Orthorhombic YReRh2Si2 from first principles

This crystal was built from YReRu2Si2 (Cmmm; itself made from YRu3Si2 by substitution) by replacing Ru by Rh.

How was it computed?
VASP relaxed the cell in PBE, with PBE PAW potentials (Si, Y_sv, Rh_pv, Re), a 450 eV cutoff, Gaussian smearing of 0.1 eV. A copy was also relaxed with the machine-learned potential PET-OMat-S.

Computing times, on virtual CPUs of a shared server
Method | k-points | One run
PBE (VASP) | 8×8×10 | not given
SCAN (GPAW) | 8×8×10 | 5.5 min on 4 CPUs
PET-OMat-S | n/a | under 1 s on 1 CPU
One run is the wall time to compute the 6-atom cell from scratch, at fixed geometry with those k-points, plus any analysis of its bands, orbitals and charges, which differs between methods.

A machine-learned potential finds that this structure, once disturbed, distorts and gains at least 25 meV per atom. The density of states is a broadened average over interpolated bands, and can be 20% or more from the value at the Fermi level itself.

Where are the atoms?
data_YReRh2Si2
_symmetry_space_group_name_H-M 'Cmmm'
_symmetry_Int_Tables_number 65
_cell_length_a 5.5
_cell_length_b 9.884
_cell_length_c 3.629
_cell_angle_alpha 90
_cell_angle_beta 90
_cell_angle_gamma 90
loop_
_atom_site_label
_atom_site_fract_x
_atom_site_fract_y
_atom_site_fract_z
Si1 0 0.3295 0
Y1 0 0 0
Rh1 0.25 0.25 0.5
Re1 0 0.5 0.5

What does the calculation predict?
Method | Formation energy (eV/atom) | Volume per atom (Å³) | Bulk modulus (GPa) | Density of states at E_F (states/eV per atom)
PBE | −0.713 | 16.44 | n/a | 0.69
PET-OMat-S | −0.727 | 16.45 | 181 | n/a

It has no band gap in PBE, and the states at the Fermi level are mainly Re d and Rh d.

What is known of its stability?
At 0 K, PET-OMat-S finds it unstable, with imaginary vibration in a supercell of 48 atoms (down to 95i cm⁻¹).